Relaxed structures: Ba2IrO4

The amount of Cs in Ba2IrO4 was varied, by putting it in place of one Ba atom in cells of 35 and 14 atoms. In each cell the atoms and the lattice relaxed.

Ba2IrO4 (I4/mmm), relaxed in r2SCAN+D3(BJ)-ATM:
{"group": "I4/mmm", "cell": {"a": 4.002, "c": 13.314}, "sites": [["Ba", "4e", 0, 0, 0.3546], ["Ir", "2a", 0, 0, 0], ["O", "4c", 0, 0.5, 0], ["O", "4e", 0, 0, 0.1545]]}

Cs substituting for Ba in Ba2IrO4 (I4/mmm), 10% Cs, relaxed in r2SCAN:
{"group": "I4", "cell": {"a": 8.949, "c": 13.509}, "sites": [["Ba", "2a", 0, 0, 0.8424], ["Ba", "8c", 0.0994, 0.2987, 0.3462], ["Ba", "8c", 0.1035, 0.3, 0.0543], ["Cs", "2a", 0, 0, 0.5454], ["Ir", "2a", 0, 0, 0.1954], ["Ir", "8c", 0.0995, 0.3003, 0.6994], ["O", "2a", 0, 0, 0.0427], ["O", "2a", 0, 0, 0.3417], ["O", "4b", 0, 0.5, 0.2075], ["O", "8c", 0.0898, 0.7949, 0.1992], ["O", "8c", 0.1012, 0.2978, 0.8525], ["O", "8c", 0.1016, 0.3151, 0.5491], ["O", "8c", 0.1055, 0.7898, 0.7037]]}

Cs substituting for Ba in Ba2IrO4 (I4/mmm), 10% Cs, relaxed in PBEsol:
{"group": "I4", "cell": {"a": 8.881, "c": 13.37}, "sites": [["Ba", "2a", 0, 0, 0.8426], ["Ba", "8c", 0.1, 0.2986, 0.3467], ["Ba", "8c", 0.1042, 0.2999, 0.0535], ["Cs", "2a", 0, 0, 0.546], ["Ir", "2a", 0, 0, 0.195], ["Ir", "8c", 0.0997, 0.3003, 0.6991], ["O", "2a", 0, 0, 0.0413], ["O", "2a", 0, 0, 0.3426], ["O", "4b", 0, 0.5, 0.2099], ["O", "8c", 0.0828, 0.7914, 0.1985], ["O", "8c", 0.1012, 0.3156, 0.5478], ["O", "8c", 0.1016, 0.2972, 0.8533], ["O", "8c", 0.1063, 0.7885, 0.7041]]}

Cs substituting for Ba in Ba2IrO4 (I4/mmm), 10% Cs, relaxed in r2SCAN+D3(BJ)-ATM:
{"group": "I4", "cell": {"a": 8.929, "c": 13.464}, "sites": [["Ba", "2a", 0, 0, 0.8426], ["Ba", "8c", 0.0992, 0.2985, 0.3465], ["Ba", "8c", 0.1034, 0.2999, 0.0541], ["Cs", "2a", 0, 0, 0.5454], ["Ir", "2a", 0, 0, 0.1953], ["Ir", "8c", 0.0996, 0.3002, 0.6994], ["O", "2a", 0, 0, 0.0422], ["O", "2a", 0, 0, 0.3421], ["O", "4b", 0, 0.5, 0.2076], ["O", "8c", 0.0908, 0.7954, 0.1992], ["O", "8c", 0.1012, 0.2977, 0.8529], ["O", "8c", 0.1016, 0.315, 0.5487], ["O", "8c", 0.1055, 0.7896, 0.7036]]}

Cs substituting for Ba in Ba2IrO4 (I4/mmm), 10% Cs, relaxed in HSE06:
{"group": "I4", "cell": {"a": 8.903, "c": 13.505}, "sites": [["Ba", "2a", 0, 0, 0.8437], ["Ba", "8c", 0.0981, 0.2993, 0.3451], ["Ba", "8c", 0.1032, 0.3008, 0.0552], ["Cs", "2a", 0, 0, 0.5453], ["Ir", "2a", 0, 0, 0.195], ["Ir", "8c", 0.1003, 0.2992, 0.6994], ["O", "2a", 0, 0, 0.0435], ["O", "2a", 0, 0, 0.3408], ["O", "4b", 0, 0.5, 0.2044], ["O", "8c", 0.0934, 0.7962, 0.199], ["O", "8c", 0.1018, 0.3147, 0.5503], ["O", "8c", 0.1019, 0.2984, 0.8515], ["O", "8c", 0.1026, 0.7917, 0.7053]]}

Cs substituting for Ba in Ba2IrO4 (I4/mmm), 25% Cs, relaxed in r2SCAN:
14
Lattice="3.9998 3.9998 0 3.999 -3.999 0 -1.9999 -1.9999 -6.8699" pbc="T T T"
O 2.07 -3.998 -6.808
O 3.998 -2.07 -6.808
O 0.001 -1.929 -6.808
O 1.929 -0.001 -6.808
O 1.999 -1.999 -4.941
Ba 0 0 -4.855
Ba 3.999 0 -4.924
O 2 2 -4.783
Cs 1.999 -1.999 -2.165
O 0 0 -1.991
O 3.999 0 -2.044
Ba 2 2 -1.964
Ir 0 0 -0.009
Ir 3.999 0 -0.049

Cs substituting for Ba in Ba2IrO4 (I4/mmm), 25% Cs, relaxed in PBEsol:
14
Lattice="3.9727 3.9727 0 3.9719 -3.9719 0 -1.9864 -1.9864 -6.7789" pbc="T T T"
O 2.058 -3.972 -6.713
O 3.972 -2.058 -6.713
O 0 -1.914 -6.713
O 1.914 0 -6.713
O 1.986 -1.986 -4.858
Ba 0 0 -4.785
Ba 3.972 0 -4.85
O 1.986 1.986 -4.707
Cs 1.986 -1.986 -2.132
O 0 0 -1.989
O 3.972 0 -2.047
Ba 1.986 1.986 -1.946
Ir 3.972 0 -0.054
Ir 0 0 -0.013

Cs substituting for Ba in Ba2IrO4 (I4/mmm), 25% Cs, relaxed in r2SCAN+D3(BJ)-ATM:
14
Lattice="3.9888 3.9888 0 3.9892 -3.9892 0 -1.9944 -1.9944 -6.8404" pbc="T T T"
O 2.061 -3.988 -6.78
O 3.988 -2.061 -6.78
O 0.001 -1.928 -6.78
O 1.928 -0.001 -6.78
O 1.995 -1.995 -4.914
Ba 3.989 0 -4.891
Ba 0 0 -4.824
O 1.994 1.994 -4.755
Cs 1.995 -1.995 -2.156
O 0 0 -1.993
O 3.989 0 -2.046
Ba 1.994 1.994 -1.964
Ir 0 0 -0.01
Ir 3.989 0 -0.05

Cs substituting for Ba in Ba2IrO4 (I4/mmm), 25% Cs, relaxed in HSE06:
14
Lattice="4.0007 4.0007 0 3.9931 -3.9931 0 -2.0004 -2.0004 -6.8722" pbc="T T T"
Ir 2 2 -6.865
O 2.151 -3.991 -6.831
O 3.991 -2.151 -6.831
O 0.002 -1.842 -6.831
O 1.842 -0.002 -6.831
Ba 3.997 0.004 -4.988
O 1.997 -1.997 -4.948
Ba 0 0 -4.871
O 2 2 -4.816
Cs 1.997 -1.997 -2.139
O 3.997 0.004 -1.989
O 0 0 -1.945
Ba 2 2 -1.937
Ir 3.997 0.004 -0.029
